Relaxed structures: SrZnSi

One point defect at a time was put into SrZnSi: Sr vacancy; C interstitial. The perfect cell has 24 atoms. Its lattice was held, and the atoms relaxed.

SrZnSi (P63/mmc), relaxed in r2SCAN+SOC:
{"group": "P6_3/mmc", "cell": {"a": 4.272, "c": 9.043}, "sites": [["Si", "2c", "1/3", "2/3", 0.25], ["Sr", "2a", 0, 0, 0], ["Zn", "2d", "1/3", "2/3", 0.75]]}

A neutral Sr vacancy in SrZnSi (P63/mmc), 24-atom cell, relaxed in r2SCAN:
{"group": "P-3m1", "cell": {"a": 8.542, "c": 9.052}, "sites": [["Si", "2d", "1/3", "2/3", 0.2435], ["Si", "6i", 0.1679, 0.3358, 0.7455], ["Sr", "1b", 0, 0, 0.5], ["Sr", "3e", 0, 0.5, 0], ["Sr", "3f", 0, 0.5, 0.5], ["Zn", "2d", "1/3", "2/3", 0.7455], ["Zn", "6i", 0.1631, 0.3262, 0.2433]]}

A neutral Sr vacancy in SrZnSi (P63/mmc), 24-atom cell, relaxed in PBEsol:
{"group": "P-3m1", "cell": {"a": 8.474, "c": 8.917}, "sites": [["Si", "2d", "1/3", "2/3", 0.2434], ["Si", "6i", 0.1677, 0.3354, 0.7458], ["Sr", "1b", 0, 0, 0.5], ["Sr", "3e", 0, 0.5, 0], ["Sr", "3f", 0, 0.5, 0.5], ["Zn", "2d", "1/3", "2/3", 0.7466], ["Zn", "6i", 0.1634, 0.3269, 0.2434]]}

A neutral Sr vacancy in SrZnSi (P63/mmc), 24-atom cell, relaxed in r2SCAN+SOC:
{"group": "P-3m1", "cell": {"a": 8.545, "c": 9.043}, "sites": [["Si", "2d", "1/3", "2/3", 0.2441], ["Si", "6i", 0.1679, 0.3359, 0.746], ["Sr", "1b", 0, 0, 0.5], ["Sr", "3e", 0, 0.5, 0], ["Sr", "3f", 0, 0.5, 0.5], ["Zn", "2d", "1/3", "2/3", 0.7464], ["Zn", "6i", 0.1631, 0.3262, 0.2432]]}

A neutral C interstitial in SrZnSi (P63/mmc), 24-atom cell, relaxed in r2SCAN:
{"group": "P3m1", "cell": {"a": 8.542, "c": 9.052}, "sites": [["C", "1a", 0, 0, 0.4688], ["Si", "1a", 0, 0, 0.2703], ["Si", "1b", "1/3", "2/3", 0.7618], ["Si", "3d", 0.0029, 0.5015, 0.2527], ["Si", "3d", 0.3371, 0.1685, 0.7609], ["Sr", "1c", "2/3", "1/3", 0.0031], ["Sr", "1c", "2/3", "1/3", 0.505], ["Sr", "3d", 0.1639, 0.3277, 0.997], ["Sr", "3d", 0.1722, 0.3444, 0.5056], ["Zn", "1a", 0, 0, 0.7028], ["Zn", "1b", "1/3", "2/3", 0.2431], ["Zn", "3d", 0.3416, 0.1708, 0.2441], ["Zn", "3d", 0.5009, 0.0017, 0.7549]]}

A neutral C interstitial in SrZnSi (P63/mmc), 24-atom cell, relaxed in PBEsol:
{"group": "P3m1", "cell": {"a": 8.474, "c": 8.917}, "sites": [["C", "1a", 0, 0, 0.4712], ["Si", "1a", 0, 0, 0.2687], ["Si", "1b", "1/3", "2/3", 0.7635], ["Si", "3d", 0.0029, 0.5014, 0.2528], ["Si", "3d", 0.3367, 0.1683, 0.761], ["Sr", "1c", "2/3", "1/3", 0.0038], ["Sr", "1c", "2/3", "1/3", 0.504], ["Sr", "3d", 0.1637, 0.3274, 0.9972], ["Sr", "3d", 0.1724, 0.3448, 0.5047], ["Zn", "1a", 0, 0, 0.7045], ["Zn", "1b", "1/3", "2/3", 0.2413], ["Zn", "3d", 0.3403, 0.1702, 0.2442], ["Zn", "3d", 0.5006, 0.0013, 0.7545]]}

A neutral C interstitial in SrZnSi (P63/mmc), 24-atom cell, relaxed in r2SCAN+SOC:
{"group": "P3m1", "cell": {"a": 8.545, "c": 9.043}, "sites": [["C", "1a", 0, 0, 0.4694], ["Si", "1a", 0, 0, 0.2711], ["Si", "1b", "1/3", "2/3", 0.7617], ["Si", "3d", 0.0029, 0.5014, 0.2525], ["Si", "3d", 0.3372, 0.1686, 0.7609], ["Sr", "1c", "2/3", "1/3", 0.003], ["Sr", "1c", "2/3", "1/3", 0.5051], ["Sr", "3d", 0.1638, 0.3276, 0.997], ["Sr", "3d", 0.1722, 0.3443, 0.5055], ["Zn", "1a", 0, 0, 0.7029], ["Zn", "1b", "1/3", "2/3", 0.243], ["Zn", "3d", 0.3417, 0.1709, 0.2438], ["Zn", "3d", 0.5008, 0.0017, 0.7549]]}
